Relaxed structures: AuAlAsCl

In AuAlAsCl, every Cl atom was replaced by Br or I. Each began in the structure of AuAlAsCl, and the atoms and the lattice relaxed within its symmetry.

AuAlAsBr (R3m), held on the lattice of AuAlAsCl, relaxed in PBE (GPAW):
{"group": "R3m", "cell": {"a": 4.091, "c": 21.471}, "sites": [["Al", "3a", 0, 0, 0.0065], ["As", "3a", 0, 0, 0.3693], ["Au", "3a", 0, 0, 0.4809], ["Br", "3a", 0, 0, 0.8933]]}
